Relaxed structures: AlB4N5

In AlB4N5, every Al atom was replaced by Sc or In. Each began in the structure of AlB4N5, and the atoms and the lattice relaxed within its symmetry.

AlB4N5 (R3m), relaxed in PBEsol (Quantum ESPRESSO):
{"group": "R3m", "cell": {"a": 2.665, "c": 32.896}, "sites": [["Al", "3a", 0, 0, 0.7998], ["B", "3a", 0, 0, 0.2064], ["B", "3a", 0, 0, 0.3951], ["B", "3a", 0, 0, 0.6026], ["B", "3a", 0, 0, 0.9988], ["N", "3a", 0, 0, 0.0457], ["N", "3a", 0, 0, 0.2534], ["N", "3a", 0, 0, 0.4414], ["N", "3a", 0, 0, 0.6496], ["N", "3a", 0, 0, 0.8573]]}

ScB4N5 (R3m), unstable to distortion according to a learned potential, relaxed in PBEsol (Quantum ESPRESSO):
{"group": "R3m", "cell": {"a": 2.676, "c": 34.59}, "sites": [["B", "3a", 0, 0, 0.2108], ["B", "3a", 0, 0, 0.3905], ["B", "3a", 0, 0, 0.6042], ["B", "3a", 0, 0, 0.9973], ["N", "3a", 0, 0, 0.0425], ["N", "3a", 0, 0, 0.2563], ["N", "3a", 0, 0, 0.4348], ["N", "3a", 0, 0, 0.6494], ["N", "3a", 0, 0, 0.8632], ["Sc", "3a", 0, 0, 0.8011]]}

InB4N5 (R3m), unstable to distortion according to a learned potential, relaxed in PBEsol (Quantum ESPRESSO) (doubtful: the result may have an error that comes from the set-up or the analysis):
{"group": "R3m", "cell": {"a": 2.603, "c": 38.368}, "sites": [["B", "3a", 0, 0, 0.006], ["B", "3a", 0, 0, 0.3938], ["B", "3a", 0, 0, 0.6179], ["B", "3a", 0, 0, 0.7821], ["In", "3a", 0, 0, 0.1875], ["N", "3a", 0, 0, 0.1268], ["N", "3a", 0, 0, 0.3525], ["N", "3a", 0, 0, 0.5784], ["N", "3a", 0, 0, 0.7398], ["N", "3a", 0, 0, 0.9652]]}

ScB4N5 (R3m), held on the lattice of AlB4N5, relaxed in PBEsol (Quantum ESPRESSO):
{"group": "R3m", "cell": {"a": 2.665, "c": 32.896}, "sites": [["B", "3a", 0, 0, 0.0029], ["B", "3a", 0, 0, 0.3963], ["B", "3a", 0, 0, 0.6096], ["B", "3a", 0, 0, 0.7898], ["N", "3a", 0, 0, 0.1368], ["N", "3a", 0, 0, 0.3506], ["N", "3a", 0, 0, 0.5647], ["N", "3a", 0, 0, 0.7438], ["N", "3a", 0, 0, 0.9572], ["Sc", "3a", 0, 0, 0.1984]]}
